Relaxed structures: La2Ag2SiSn

Films of La2Ag2SiSn with (11-20) faces were cut to different thicknesses. Each has the bulk's composition, and bare surfaces. The in-plane lattice was held at the bulk's, and all atoms relaxed.

The (11-20) surface of La2Ag2SiSn (P3m1), 4.6 Å film, relaxed in PBEsol:
12
Lattice="7.7573 0 0 0 8.0302 0 0 0 15.3181" pbc="T T F"
La 7.616 4.074 6.146
Sn 1.885 1.576 6.195
Ag 6.864 0.826 6.389
Ag 1.204 6.925 6.719
La 3.915 4.219 7.067
Si 6.002 6.471 7.099
Si 6.002 2.456 8.219
La 3.915 0.204 8.251
Ag 1.204 2.909 8.599
Ag 6.864 4.841 8.929
Sn 1.885 5.591 9.123
La 7.616 0.059 9.172

The (11-20) surface of La2Ag2SiSn (P3m1), 7.0 Å film, relaxed in PBEsol:
18
Lattice="7.7573 0 0 0 8.0302 0 0 0 17.6362" pbc="T T F"
Sn 1.491 1.443 6.234
Ag 2.836 6.972 6.445
Si 5.437 6.57 6.541
Ag 6.364 1.083 6.644
La 3.939 3.782 6.569
La 7.629 4.249 6.7
La 4.014 0.286 8.818
Ag 1.694 2.561 8.818
Si 5.867 2.77 8.818
Sn 2.187 5.317 8.818
Ag 5.463 5.388 8.818
La 0.085 7.747 8.818
La 7.629 4.249 10.936
Ag 6.364 1.083 10.992
La 3.939 3.782 11.067
Si 5.437 6.57 11.096
Ag 2.836 6.972 11.191
Sn 1.491 1.443 11.403

The (11-20) surface of La2Ag2SiSn (P3m1), 9.3 Å film, relaxed in PBEsol:
24
Lattice="7.7573 0 0 0 8.0302 0 0 0 19.9543" pbc="T T F"
Sn 1.547 1.467 6.23
Ag 2.843 7.042 6.458
Ag 6.269 1.017 6.618
La 7.595 4.125 6.621
Si 5.465 6.526 6.643
La 3.929 3.907 6.678
Si 5.76 2.683 8.739
Sn 1.878 5.376 8.675
Ag 1.959 2.598 8.803
La 0.046 7.981 8.811
La 3.994 0.072 8.913
Ag 5.931 5.385 8.952
Ag 5.931 1.37 11.002
La 3.994 4.088 11.042
La 0.046 3.966 11.144
Ag 1.959 6.613 11.151
Si 5.76 6.698 11.215
Sn 1.878 1.361 11.28
La 7.595 0.11 13.333
Si 5.465 2.511 13.311
Ag 6.269 5.032 13.337
La 3.929 7.922 13.276
Ag 2.843 3.027 13.496
Sn 1.547 5.483 13.724
